Crystal record: NbTa3O8 (C2/m)

NbTa3O8 was modelled from NbV3O8 (C2/m; itself made from VO2 by substitution) by replacing V by Ta.

Method
Structure relaxed by PBEsol in the program VASP. Relaxed separately: the machine-learned potential MACE-MPA-0.

Computing times, on virtual CPUs of a shared server
Method | k-points | One run
PBEsol (VASP) | 7×7×7 | 2.7 min on 4 CPUs
SCAN (VASP) | 7×7×7 | 5.9 min on 6 CPUs
MACE-MPA-0 | n/a | under 1 s on 1 CPU
One run is the wall time to compute the 12-atom cell from scratch, at fixed geometry with those k-points, plus any analysis of its bands, orbitals and charges, which differs between methods.

A machine-learned potential finds that this structure, once disturbed, distorts and gains at least 31 meV per atom. The density of states is a broadened average over interpolated bands, and can be 20% or more from the value at the Fermi level itself. A review of the runs doubts the density of states, as the average over energy may be far from the value at the Fermi level itself, and can even change the other way.

Structure
The crystal is monoclinic (C2/m). Its primitive cell in POSCAR format:
NbTa3O8
1.0
0.0116 -4.9414 -2.8695
0.0116 -4.9414 2.8695
-4.9418 -0.0096 0
O Ta Nb
8 3 1
Direct
0.8553 0.8553 0.7128
0.6441 0.6441 0.2905
0.6469 0.1396 0.2136
0.3531 0.8604 0.7864
0.3559 0.3559 0.7095
0.1447 0.1447 0.2872
0.1396 0.6469 0.2136
0.8604 0.3531 0.7864
0 0 0
0.5 0 0.5
0 0.5 0.5
0.5 0.5 0

Stability
At 0 K, local-orbital PBEsol in the program SIESTA finds it unstable, with imaginary vibration at the zone centre (down to 122i cm⁻¹).

Properties
Property | PBEsol | MACE-MPA-0
Formation energy (eV/atom) | −2.679 | n/a
Volume per atom (Å³) | 11.68 | 12.06
Bulk modulus (GPa) | n/a | 233
Density of states within 0.4 eV of E_F (states/eV per atom) | 0.42 | n/a
Highest phonon at Γ (cm⁻¹) | n/a | 621

It has no band gap in PBEsol, and the states at the Fermi level are mainly Ta d and Nb d.